Relaxed structures: LaTeF

The crystal structure of LaTeF was changed from P63/mmc to P-6m2 or P4/nmm. The composition was held, and the atoms and the lattice relaxed within each structure's symmetry.

LaTeF (P63/mmc), relaxed in PBEsol (VASP):
{"group": "P6_3/mmc", "cell": {"a": 4.251, "c": 8.947}, "sites": [["F", "2d", "1/3", "2/3", 0.75], ["La", "2c", "1/3", "2/3", 0.25], ["Te", "2a", 0, 0, 0]]}

LaTeF (P-6m2), relaxed in r2SCAN (VASP):
{"group": "P-6m2", "cell": {"a": 4.304, "c": 4.551}, "sites": [["F", "1e", "2/3", "1/3", 0], ["La", "1a", 0, 0, 0], ["Te", "1d", "1/3", "2/3", 0.5]]}

LaTeF (P-6m2), relaxed in PBEsol (VASP):
{"group": "P-6m2", "cell": {"a": 4.249, "c": 4.487}, "sites": [["F", "1e", "2/3", "1/3", 0], ["La", "1a", 0, 0, 0], ["Te", "1d", "1/3", "2/3", 0.5]]}

LaTeF (P-6m2), relaxed in r2SCAN+D3(BJ) (GPAW):
{"group": "P-6m2", "cell": {"a": 4.289, "c": 4.528}, "sites": [["F", "1e", "2/3", "1/3", 0], ["La", "1a", 0, 0, 0], ["Te", "1d", "1/3", "2/3", 0.5]]}

LaTeF (P4/nmm), relaxed in r2SCAN (VASP):
{"group": "P4/nmm", "origin": 2, "cell": {"a": 4.324, "c": 7.587}, "sites": [["F", "2a", 0.25, 0.75, 0], ["La", "2c", 0.25, 0.25, 0.8035], ["Te", "2c", 0.25, 0.25, 0.3514]]}
